Monoclinic TiPtSe2Te2 from first principles

The starting structure is that of PtSe2 (P-3m1), with 1/2 of the Pt replaced by Ti and 1/2 of the Se replaced by Te in one ordered arrangement.

How was it computed?
The geometry is from r2SCAN+D3(BJ) (VASP, 450 eV cutoff) under symmetry constraints. Values from rev-vdW-DF2 (VASP) follow a separate relaxation.

Computing times, on virtual CPUs of a shared Intel Xeon server
Method | k-points | One run
r2SCAN+D3(BJ) (VASP) | 11×7×11 | not given
r2SCAN+D3(BJ) (GPAW) | 11×7×11 | 13 min on 8 CPUs
rev-vdW-DF2 (VASP) | 11×7×11 | not given
r2SCAN (VASP) | 11×7×11 | not given
One run is the wall time to compute the 6-atom cell from scratch, at fixed geometry with those k-points, plus any analysis of its bands, orbitals and charges, which differs between methods.

The density of states is a broadened average over interpolated bands, and can be 20% or more from the value at the Fermi level itself.

Where are the atoms?
The crystal is monoclinic (Cm). Its primitive cell in fractional coordinates:
a, b, c = 3.741, 6.303, 7.112 Å; α, β, γ = 64.18°, 105.25°, 90°
Ti 0.9921 0.9436 0.9842
Se 0.1347 0.5399 0.2694
Se 0.3644 0.9781 0.7289
Te 0.8877 0.4525 0.7755
Te 0.617 0.0549 0.2339
Pt 0.5041 0.5309 0.0081

What does the calculation predict?
Method | Formation energy (eV/atom) | Volume per atom (Å³) | Density of states at E_F (states/eV per atom)
r2SCAN+D3(BJ) | −0.746 | 24.06 | 0.19
rev-vdW-DF2 | −0.655 | 23.77 | 0.26

It has no band gap in r2SCAN+D3(BJ), and the states at the Fermi level are mainly Pt d and Te p.